Computed properties of GdCu4Pb (F-43m)

GdCu4Pb was modelled from GdCu4In (F-43m) by replacing In by Pb.

Method
PBEsol: plane-wave DFT (VASP), gave the structure
PBEsol+SOC: plane-wave DFT (VASP), at the PBEsol geometry
PET-OMat-S: machine-learned potential, relaxed for itself

Computing times, on virtual CPUs of a shared Intel Xeon server
Method | k-points | One run
PBEsol (VASP) | 10×10×10 | 2.1 min on 6 CPUs
PBEsol+SOC (VASP) | 10×10×10 | 21 min on 16 CPUs
r2SCAN (VASP) | 10×10×10 | 3.3 min on 16 CPUs
HSE06 (VASP) | 6×6×6 | 78 min on 16 CPUs
PET-OMat-S | n/a | under 1 s on 1 CPU
One run is the wall time to compute the 6-atom cell from scratch, at fixed geometry with those k-points, plus any analysis of its bands, orbitals and charges, which differs between methods.

PBEsol: Without U the 4f levels lie too near the Fermi level. PBEsol+SOC: Without U the 4f levels lie too near the Fermi level; the spins' axis needn't be the easy one; such a functional's orbital moments tend to be too small, by 30 to 50% in metallic Fe and Co and several times over in CoO; the orbital moments and any gap depend on which of an open shell's states the run finds, which needn't be the lowest. Bulk GdCu4Pb was computed with parallel spins. At its relaxed geometry under PBEsol, one antiparallel start ends within 15 meV per magnetic atom, so the true order is left open.

Structure
The crystal is cubic (F-43m). Its primitive cell in fractional coordinates:
a, b, c = 5.155, 5.155, 5.155 Å; α, β, γ = 60°, 60°, 60°
Cu 0.3747 0.8759 0.3747
Cu 0.3747 0.3747 0.8759
Cu 0.3747 0.3747 0.3747
Cu 0.8759 0.3747 0.3747
Pb 0.75 0.75 0.75
Gd 0 0 0

Properties
Formation energy (eV/atom): PBEsol gives −0.142, PET-OMat-S gives −0.138
Spin moment per atom (μB): PBEsol gives 1.19, PBEsol+SOC gives 1.17
Volume per atom (Å³): PBEsol gives 16.14, PET-OMat-S gives 16.86
Bulk modulus (GPa): PET-OMat-S gives 87

It has no band gap in PBEsol. GAM in the program VASP disagrees on the volume per atom, giving 18.18 Å³.

Stability
At 0 K, PET-OMat-S finds no imaginary vibration in a supercell of 48 atoms.